Relaxed structures: Sr2MgRh4As3

In Sr2MgRh4As3, one As atom in 9 (4-fold site) was replaced by Al, Ga or Sn. All runs used one cell of 30 atoms, in which the atoms and the lattice relaxed.

Sr2MgRh4As3 (C222), relaxed in HSE06:
{"group": "C222", "cell": {"a": 5.931, "b": 5.934, "c": 10.508}, "sites": [["As", "2b", 0, 0.5, 0], ["As", "4k", 0.25, 0.25, 0.37], ["Mg", "2a", 0, 0, 0], ["Rh", "2c", 0, 0.5, 0.5], ["Rh", "2d", 0, 0, 0.5], ["Rh", "4k", 0.25, 0.25, 0.1409], ["Sr", "4k", 0.25, 0.25, 0.7498]]}

Al substituting for As (4-fold site) in Sr2MgRh4As3 (C222), 1 in 9, relaxed in r2SCAN:
{"group": "C222", "cell": {"a": 5.91, "b": 17.729, "c": 10.761}, "sites": [["Al", "2b", 0, 0.5, 0], ["As", "4g", 0, 0.1662, 0], ["As", "4k", 0.25, 0.25, 0.628], ["As", "8l", 0.2469, 0.4177, 0.3711], ["Mg", "2a", 0, 0, 0], ["Mg", "4g", 0, 0.3319, 0], ["Rh", "2c", 0, 0.5, 0.5], ["Rh", "2d", 0, 0, 0.5], ["Rh", "4h", 0, 0.1659, 0.5], ["Rh", "4h", 0, 0.3336, 0.5], ["Rh", "4k", 0.25, 0.25, 0.8574], ["Rh", "8l", 0.2469, 0.4172, 0.1381], ["Sr", "4k", 0.25, 0.25, 0.2532], ["Sr", "8l", 0.2463, 0.0846, 0.747]]}

Al substituting for As (4-fold site) in Sr2MgRh4As3 (C222), 1 in 9, relaxed in PBEsol:
{"group": "C222", "cell": {"a": 5.867, "b": 17.602, "c": 10.69}, "sites": [["Al", "2b", 0, 0.5, 0], ["As", "4g", 0, 0.1663, 0], ["As", "4k", 0.25, 0.25, 0.6286], ["As", "8l", 0.2474, 0.4176, 0.3709], ["Mg", "2a", 0, 0, 0], ["Mg", "4g", 0, 0.3323, 0], ["Rh", "2c", 0, 0.5, 0.5], ["Rh", "2d", 0, 0, 0.5], ["Rh", "4h", 0, 0.166, 0.5], ["Rh", "4h", 0, 0.3336, 0.5], ["Rh", "4k", 0.25, 0.25, 0.8578], ["Rh", "8l", 0.2489, 0.4167, 0.1396], ["Sr", "4k", 0.25, 0.25, 0.2528], ["Sr", "8l", 0.2472, 0.0844, 0.747]]}

Al substituting for As (4-fold site) in Sr2MgRh4As3 (C222), 1 in 9, relaxed in HSE06:
{"group": "C222", "cell": {"a": 5.863, "b": 17.594, "c": 10.778}, "sites": [["Al", "2b", 0, 0.5, 0], ["As", "4g", 0, 0.1654, 0], ["As", "4k", 0.25, 0.25, 0.6279], ["As", "8l", 0.2456, 0.4181, 0.3707], ["Mg", "2a", 0, 0, 0], ["Mg", "4g", 0, 0.3302, 0], ["Rh", "2c", 0, 0.5, 0.5], ["Rh", "2d", 0, 0, 0.5], ["Rh", "4h", 0, 0.1657, 0.5], ["Rh", "4h", 0, 0.3337, 0.5], ["Rh", "4k", 0.25, 0.25, 0.8554], ["Rh", "8l", 0.2424, 0.4184, 0.1367], ["Sr", "4k", 0.25, 0.25, 0.2537], ["Sr", "8l", 0.2437, 0.0852, 0.7468]]}

Ga substituting for As (4-fold site) in Sr2MgRh4As3 (C222), 1 in 9, relaxed in r2SCAN:
{"group": "C222", "cell": {"a": 5.91, "b": 17.733, "c": 10.753}, "sites": [["As", "4g", 0, 0.1661, 0], ["As", "4k", 0.25, 0.25, 0.6286], ["As", "8l", 0.248, 0.4173, 0.3714], ["Ga", "2b", 0, 0.5, 0], ["Mg", "2a", 0, 0, 0], ["Mg", "4g", 0, 0.333, 0], ["Rh", "2c", 0, 0.5, 0.5], ["Rh", "2d", 0, 0, 0.5], ["Rh", "4h", 0, 0.1663, 0.5], ["Rh", "4h", 0, 0.3336, 0.5], ["Rh", "4k", 0.25, 0.25, 0.8588], ["Rh", "8l", 0.2495, 0.0836, 0.14], ["Sr", "4k", 0.25, 0.25, 0.2526], ["Sr", "8l", 0.248, 0.0841, 0.7474]]}

Ga substituting for As (4-fold site) in Sr2MgRh4As3 (C222), 1 in 9, relaxed in PBEsol:
{"group": "C222", "cell": {"a": 5.865, "b": 17.6, "c": 10.689}, "sites": [["As", "4g", 0, 0.1662, 0], ["As", "4k", 0.25, 0.25, 0.6292], ["As", "8l", 0.2483, 0.4172, 0.3713], ["Ga", "2b", 0, 0.5, 0], ["Mg", "2a", 0, 0, 0], ["Mg", "4g", 0, 0.3335, 0], ["Rh", "2c", 0, 0.5, 0.5], ["Rh", "2d", 0, 0, 0.5], ["Rh", "4h", 0, 0.1663, 0.5], ["Rh", "4h", 0, 0.3335, 0.5], ["Rh", "4k", 0.25, 0.25, 0.859], ["Rh", "8l", 0.2481, 0.0839, 0.1413], ["Sr", "4k", 0.25, 0.25, 0.2522], ["Sr", "8l", 0.2488, 0.084, 0.7474]]}

Ga substituting for As (4-fold site) in Sr2MgRh4As3 (C222), 1 in 9, relaxed in HSE06:
{"group": "C222", "cell": {"a": 5.863, "b": 17.598, "c": 10.781}, "sites": [["As", "4g", 0, 0.1653, 0], ["As", "4k", 0.25, 0.25, 0.6286], ["As", "8l", 0.2468, 0.4177, 0.3712], ["Ga", "2b", 0, 0.5, 0], ["Mg", "2a", 0, 0, 0], ["Mg", "4g", 0, 0.3314, 0], ["Rh", "2c", 0, 0.5, 0.5], ["Rh", "2d", 0, 0, 0.5], ["Rh", "4h", 0, 0.166, 0.5], ["Rh", "4h", 0, 0.3335, 0.5], ["Rh", "4k", 0.25, 0.25, 0.8571], ["Rh", "8l", 0.2473, 0.4172, 0.1392], ["Sr", "4k", 0.25, 0.25, 0.2531], ["Sr", "8l", 0.2458, 0.0848, 0.7468]]}

Sn substituting for As (4-fold site) in Sr2MgRh4As3 (C222), 1 in 9, relaxed in r2SCAN:
30
Lattice="-4.1832 4.1832 0 -8.3543 -4.1711 0.0309 -0.0265 -0.0265 10.8434" pbc="T T T"
Mg -8.324 0.016 0.037
Mg -0.075 0.069 -0.001
Sn -2.19 2.184 -0.001
As -6.272 1.948 0.313
Rh -10.479 0.455 1.521
Rh -6.239 -0.437 1.564
Rh -2.142 -0.058 1.593
Sr -8.502 -2.05 2.829
Sr -4.215 2.071 2.779
Sr -8.253 2.033 2.857
As -10.511 0.03 4.017
As -2.113 0.01 4.048
As -6.264 -0.06 4.066
Rh -6.281 -2.116 5.434
Rh -8.39 -0.011 5.428
Rh -4.193 0.003 5.445
Rh -0.025 -0.008 5.421
Rh -6.271 2.077 5.439
Rh -2.147 2.114 5.421
As -8.397 -2.091 6.825
As -8.327 2.06 6.807
As -4.234 2.124 6.856
Sr -6.237 -0.134 8.016
Sr -2.154 0.115 8.044
Sr -10.458 0.011 8.094
Rh -8.329 -2.062 9.28
Rh -7.95 2.035 9.309
Rh -4.659 2.091 9.352
As -6.152 -2.115 10.56
Mg -4.22 -0.063 10.836

Sn substituting for As (4-fold site) in Sr2MgRh4As3 (C222), 1 in 9, relaxed in PBEsol:
30
Lattice="-4.1488 4.1488 0 -8.2838 -4.1351 0.0312 -0.0267 -0.0267 10.7806" pbc="T T T"
Mg -8.254 0.011 0.049
Mg -0.082 0.076 -0.001
Sn -2.182 2.176 -0.001
As -6.217 1.925 0.326
Rh -10.396 0.467 1.525
Rh -6.178 -0.443 1.562
Rh -2.128 -0.057 1.593
Sr -8.438 -2.032 2.814
Sr -8.178 2.014 2.842
Sr -4.179 2.055 2.762
As -6.21 -0.063 4.032
As -10.423 0.034 3.986
As -2.098 0.01 4.027
Rh -6.226 -2.099 5.409
Rh -8.319 -0.009 5.391
Rh -4.159 0.002 5.419
Rh -0.025 -0.008 5.39
Rh -6.218 2.058 5.402
Rh -2.132 2.099 5.39
As -8.327 -2.07 6.784
As -8.253 2.042 6.778
As -4.202 2.107 6.825
Sr -6.182 -0.139 7.969
Sr -10.372 0.011 8.049
Sr -2.137 0.121 7.997
Rh -8.26 -2.04 9.218
Rh -7.874 2.01 9.249
Rh -4.635 2.079 9.286
As -6.093 -2.1 10.485
Mg -4.179 -0.063 10.762

Sn substituting for As (4-fold site) in Sr2MgRh4As3 (C222), 1 in 9, relaxed in HSE06:
30
Lattice="-4.1552 4.1552 0 -8.2995 -4.1443 0.0311 -0.0265 -0.0265 10.8345" pbc="T T T"
Mg -8.263 0.007 0.038
Mg -0.084 0.077 -0.001
Sn -2.185 2.179 -0.001
As -6.227 1.921 0.335
Rh -10.407 0.484 1.516
Rh -6.192 -0.463 1.56
Rh -2.129 -0.058 1.603
Sr -8.455 -2.034 2.835
Sr -4.188 2.059 2.777
Sr -8.188 2.014 2.864
As -10.447 0.036 4.003
As -2.101 0.018 4.047
As -6.221 -0.072 4.062
Rh -6.239 -2.104 5.435
Rh -8.334 -0.008 5.421
Rh -4.169 0.002 5.443
Rh -0.026 -0.007 5.417
Rh -6.228 2.062 5.43
Rh -2.139 2.106 5.417
As -8.35 -2.076 6.818
As -8.26 2.044 6.802
As -4.214 2.114 6.861
Sr -6.191 -0.145 8.001
Sr -2.143 0.123 8.029
Sr -10.391 0.01 8.087
Rh -8.274 -2.048 9.261
Rh -7.87 2.015 9.304
Rh -4.661 2.075 9.349
As -6.098 -2.105 10.529
Mg -4.184 -0.07 10.826
